SrTb2Fe6As6 (Immm)

The starting structure is that of SrNi2P2 (Immm), with the Sr on one of its sites replaced by Tb, Ni replaced by Fe, and P replaced by As.

Method
VASP relaxed the atoms and the lattice in PBE, with PBE PAW potentials (Fe_pv, As, Sr_sv, Tb_3), a 520 eV cutoff, Gaussian smearing of 0.1 eV and 7×7×7 k-points along the computed cell's own vectors. The spins are collinear and spin–orbit coupling is left out, so no moment has an orbital part. An atom's moment is the part within a sphere round it, so the atoms' moments needn't add up to the cell's.

Computing times, on virtual CPUs of a shared server
Method | k-points | Work | Runs | Total CPU time
PBE (VASP) | 7×7×7 | 1 cell of 15 atoms, relaxed | 4 | 10 h
A total includes any relaxation, mostly from another method's geometry, and further runs for band edges, spin states, other properties or references, whose cells and meshes can differ.

The 4f electrons of Tb are frozen in the core, as in Tb³⁺, so no computed moment includes theirs. By Hund's rules the free ion has 9 μB, from spin and orbit together, and a crystal's field can lower that. The PBE formation energy is against the pure elements, each relaxed by the same method, and has no fitted corrections. In a test on known compounds, such values lay typically 0.05 eV per atom from measured enthalpies, and over 0.18 in one case of ten. It doesn't show whether the crystal is stable against other compounds.

Structure
The crystal is orthorhombic, Immm (No. 71), with a = 3.991 Å, b = 10.302 Å, c = 11.998 Å. These and the sites are of the conventional cell, and the computed one has 15 atoms.

Element | Site | Position | Spin moment in PBE, without the 4f electrons of Tb (μB)
Fe | 8l | 0, 0.2549, 0.1669 | 0.00
Fe | 4h | 0, 0.2410, 1/2 | 0.00
As | 8l | 0, 0.3604, 0.3344 | 0.00
As | 4g | 0, 0.3689, 0 | 0.00
Sr | 2a | 0, 0, 0 | 0.00
Tb | 4i | 0, 0, 0.3309 | 0.00

Results
Property | Method and value
Net spin moment of the 15-atom cell, without the 4f electrons of Tb | PBE gives 0.00 μB
Formation energy | PBE gives −0.578 eV/atom
Volume | PBE gives 16.44 Å³ per atom

In PBE the state given has no atom with a moment of 0.1 μB or more, and no gap or one of under 0.1 eV. Its spins started with sizes of 3 μB on Fe. The crystal was first relaxed from a start with parallel spins, and two other patterns of signs were then tried at that geometry. Both ended with much the same moments as the first. An order that wasn't tried may lie lower. The relaxation kept the symmetry of the atoms and their starting spins. Any distortions of under 0.02 Å were then averaged out.